PtZn2Si (P63/mmc)

PtZn2Si was derived from IrZn2Ge (P63/mmc) by replacing Ir by Pt, then replacing Ge by Si.

r2SCAN: meta-GGA DFT (VASP), gave the structure
PET-OMat-S: machine-learned potential, relaxed for itself

Computing times, on virtual CPUs of a shared Intel Xeon server
Method | k-points | One run
r2SCAN (VASP) | 11×11×5 | not given
r2SCAN (GPAW) | 11×11×5 | 2.7 min on 6 CPUs
mTASK (VASP) | 11×11×5 | not given
PET-OMat-S | n/a | under 1 s on 1 CPU
One run is the wall time to compute the 8-atom cell from scratch, at fixed geometry with those k-points, plus any analysis of its bands, orbitals and charges, which differs between methods.

The density of states is a broadened average over interpolated bands, and can be 20% or more from the value at the Fermi level itself. A review of the runs doubts the density of states, as the k-mesh, or the interpolation on it, may be too coarse.

data_PtZn2Si
_symmetry_space_group_name_H-M 'P63/mmc'
_symmetry_Int_Tables_number 194
_cell_length_a 4.166
_cell_length_b 4.166
_cell_length_c 8.02
_cell_angle_alpha 90
_cell_angle_beta 90
_cell_angle_gamma 120
loop_
_atom_site_label
_atom_site_fract_x
_atom_site_fract_y
_atom_site_fract_z
Zn1 0.6667 0.3333 0.078
Si1 0 0 0.25
Pt1 0.3333 0.6667 0.25

At 0 K, PET-OMat-S finds no imaginary vibration in a supercell of 32 atoms.

Method | Formation energy (eV/atom) | Volume per atom (Å³) | Bulk modulus (GPa) | Density of states at E_F (states/eV per atom)
r2SCAN | −0.352 | 15.07 | n/a | 0.21
PET-OMat-S | −0.329 | 15.52 | 128 | n/a

It has no band gap in r2SCAN.